Relaxed structures: LiH

Biaxial strain was applied to LiH in the (001) plane. Positive strain is tensile. The atoms and the rest of the lattice relaxed, so that the only stress is the imposed one.

LiH (Fm-3m), relaxed in rev-vdW-DF2 (VASP):
{"group": "Fm-3m", "cell": {"a": 4.0}, "sites": [["H", "4b", 0, 0, 0.5], ["Li", "4a", 0, 0, 0]]}

LiH (Fm-3m), relaxed in AM05 (SIESTA):
{"group": "Fm-3m", "cell": {"a": 4.022}, "sites": [["H", "4b", 0, 0, 0.5], ["Li", "4a", 0, 0, 0]]}

LiH (Fm-3m), -2% biaxial strain in the (001) plane, relaxed in PBEsol (Quantum ESPRESSO):
{"group": "I4/mmm", "cell": {"a": 2.758, "c": 3.999}, "sites": [["H", "2b", 0, 0, 0.5], ["Li", "2a", 0, 0, 0]]}

LiH (Fm-3m), -2% biaxial strain in the (001) plane, relaxed in rev-vdW-DF2 (VASP):
{"group": "I4/mmm", "cell": {"a": 2.772, "c": 4.024}, "sites": [["H", "2b", 0, 0, 0.5], ["Li", "2a", 0, 0, 0]]}

LiH (Fm-3m), -2% biaxial strain in the (001) plane, relaxed in AM05 (SIESTA):
{"group": "I4/mmm", "cell": {"a": 2.787, "c": 4.041}, "sites": [["H", "2b", 0, 0, 0.5], ["Li", "2a", 0, 0, 0]]}

LiH (Fm-3m), -1% biaxial strain in the (001) plane, relaxed in PBEsol (Quantum ESPRESSO):
{"group": "I4/mmm", "cell": {"a": 2.787, "c": 3.99}, "sites": [["H", "2b", 0, 0, 0.5], ["Li", "2a", 0, 0, 0]]}

LiH (Fm-3m), -1% biaxial strain in the (001) plane, relaxed in rev-vdW-DF2 (VASP):
{"group": "I4/mmm", "cell": {"a": 2.8, "c": 4.012}, "sites": [["H", "2b", 0, 0, 0.5], ["Li", "2a", 0, 0, 0]]}

LiH (Fm-3m), -1% biaxial strain in the (001) plane, relaxed in AM05 (SIESTA):
{"group": "I4/mmm", "cell": {"a": 2.816, "c": 4.031}, "sites": [["H", "2b", 0, 0, 0.5], ["Li", "2a", 0, 0, 0]]}

LiH (Fm-3m), +1% biaxial strain in the (001) plane, relaxed in PBEsol (Quantum ESPRESSO):
{"group": "I4/mmm", "cell": {"a": 2.843, "c": 3.971}, "sites": [["H", "2b", 0, 0, 0.5], ["Li", "2a", 0, 0, 0]]}

LiH (Fm-3m), +1% biaxial strain in the (001) plane, relaxed in rev-vdW-DF2 (VASP):
{"group": "I4/mmm", "cell": {"a": 2.857, "c": 3.988}, "sites": [["H", "2b", 0, 0, 0.5], ["Li", "2a", 0, 0, 0]]}

LiH (Fm-3m), +1% biaxial strain in the (001) plane, relaxed in AM05 (SIESTA):
{"group": "I4/mmm", "cell": {"a": 2.872, "c": 4.013}, "sites": [["H", "2b", 0, 0, 0.5], ["Li", "2a", 0, 0, 0]]}

LiH (Fm-3m), +2% biaxial strain in the (001) plane, relaxed in PBEsol (Quantum ESPRESSO):
{"group": "I4/mmm", "cell": {"a": 2.871, "c": 3.962}, "sites": [["H", "2b", 0, 0, 0.5], ["Li", "2a", 0, 0, 0]]}

LiH (Fm-3m), +2% biaxial strain in the (001) plane, relaxed in rev-vdW-DF2 (VASP):
{"group": "I4/mmm", "cell": {"a": 2.885, "c": 3.976}, "sites": [["H", "2b", 0, 0, 0.5], ["Li", "2a", 0, 0, 0]]}

LiH (Fm-3m), +2% biaxial strain in the (001) plane, relaxed in AM05 (SIESTA):
{"group": "I4/mmm", "cell": {"a": 2.901, "c": 4.003}, "sites": [["H", "2b", 0, 0, 0.5], ["Li", "2a", 0, 0, 0]]}

LiH (Fm-3m), +2% biaxial strain in the (001) plane, other dimensions held, relaxed in PBEsol (Quantum ESPRESSO):
{"group": "I4/mmm", "cell": {"a": 2.871, "c": 3.981}, "sites": [["H", "2b", 0, 0, 0.5], ["Li", "2a", 0, 0, 0]]}

LiH (Fm-3m), +2% biaxial strain in the (001) plane, other dimensions held, relaxed in rev-vdW-DF2 (VASP):
{"group": "I4/mmm", "cell": {"a": 2.885, "c": 4.0}, "sites": [["H", "2b", 0, 0, 0.5], ["Li", "2a", 0, 0, 0]]}

LiH (Fm-3m), +2% biaxial strain in the (001) plane, other dimensions held, relaxed in AM05 (SIESTA):
{"group": "I4/mmm", "cell": {"a": 2.901, "c": 4.022}, "sites": [["H", "2b", 0, 0, 0.5], ["Li", "2a", 0, 0, 0]]}
